Relaxed structures: IrCo5

Hydrostatic pressure was applied to IrCo5. The atoms and the lattice relaxed at each pressure.

IrCo5 (Amm2), at 1.5 GPa, spin-polarized, relaxed in PBE (VASP):
{"group": "Amm2", "cell": {"a": 4.087, "b": 2.571, "c": 13.129}, "sites": [["Co", "2a", 0, 0, 0.1106], ["Co", "2a", 0, 0, 0.4473], ["Co", "2a", 0, 0, 0.7727], ["Co", "2b", 0.5, 0, 0.219], ["Co", "2b", 0.5, 0, 0.5606], ["Ir", "2b", 0.5, 0, 0.8898]]}

IrCo5 (Amm2), at 3 GPa, spin-polarized, relaxed in PBE (VASP):
{"group": "Amm2", "cell": {"a": 4.076, "b": 2.567, "c": 13.102}, "sites": [["Co", "2a", 0, 0, 0.1106], ["Co", "2a", 0, 0, 0.4473], ["Co", "2a", 0, 0, 0.7727], ["Co", "2b", 0.5, 0, 0.219], ["Co", "2b", 0.5, 0, 0.5606], ["Ir", "2b", 0.5, 0, 0.8897]]}

IrCo5 (Amm2), at 6 GPa, spin-polarized, relaxed in PBE (VASP):
{"group": "Amm2", "cell": {"a": 4.057, "b": 2.557, "c": 13.048}, "sites": [["Co", "2a", 0, 0, 0.1106], ["Co", "2a", 0, 0, 0.4474], ["Co", "2a", 0, 0, 0.7726], ["Co", "2b", 0.5, 0, 0.2189], ["Co", "2b", 0.5, 0, 0.5607], ["Ir", "2b", 0.5, 0, 0.8897]]}
